Crystal record: VIr2Se6 (C2/m)

VIr2Se6 was derived from VIr2Te6 (C2/m) by replacing Te by Se.

Method
Structure relaxed by r2SCAN in the program VASP. Also run on that structure: N12 (VASP). Relaxed separately: PBEsol (VASP) and the machine-learned potential SevenNet-0.

Computing times, on virtual CPUs of a shared Intel Xeon server
Method | k-points | One run
r2SCAN (VASP) | 9×6×9 | not given
r2SCAN (GPAW) | 9×6×9 | 14 min on 8 CPUs
PBEsol (VASP) | 9×6×9 | not given
N12 (VASP) | 9×6×9 | not given
SevenNet-0 | n/a | under 1 s on 1 CPU
PBEsol+DMFT (w2dynamics) | 10×6×10 | not given
One run is the wall time to compute the 9-atom cell from scratch, at fixed geometry with those k-points, plus any analysis of its bands, orbitals and charges, which differs between methods. DMFT's k-points and times are for primitive cells, which can have fewer atoms, and one run covers its bands and all the iterations of its loop.

N12 is a nonseparable gradient functional of the Minnesota family, fitted to molecules and solids. The density of states is a broadened average over interpolated bands, and can be 20% or more from the value at the Fermi level itself.

Properties
Method | Formation energy (eV/atom) | Volume per atom (Å³) | Bulk modulus (GPa) | Density of states within 0.4 eV of E_F (states/eV per atom)
r2SCAN | −0.477 | 19.68 | n/a | 0.51
PBEsol | −0.423 | 19.07 | n/a | 0.54
SevenNet-0 | −0.393 | 19.74 | 82 | n/a
N12 | n/a | n/a | n/a | 0.59

It has no band gap in r2SCAN, and the states at the Fermi level are mainly V d, Se p and Ir d. Dynamical mean-field theory (PBEsol+DMFT in w2dynamics; U = 4.9 eV and J = 0.64 eV on V d; a static U of 3 eV on Se p) describes the paramagnet at 600 K. Such results depend on U and J, and some true Mott insulators stay metals. The paramagnet is a metal whose quasiparticles are damped, so its mass enhancement is rough. It has a mass enhancement of 2.5 and unscreened d moments of up to 1.5 μB.

Stability
At 0 K, SevenNet-0 finds a vibration that is very soft or unstable.

Structure
The crystal is monoclinic, C2/m (No. 12), with a = 18.553 Å, b = 3.664 Å, c = 5.211 Å, β = 90.7°. Its sites are V 2a (0, 0, 0); Se 4i (0.1169, 0, 0.795), 4i (0.2163, 0, 0.267), 4i (0.5442, 0, 0.290); Ir 4i (0.3391, 0, 0.479).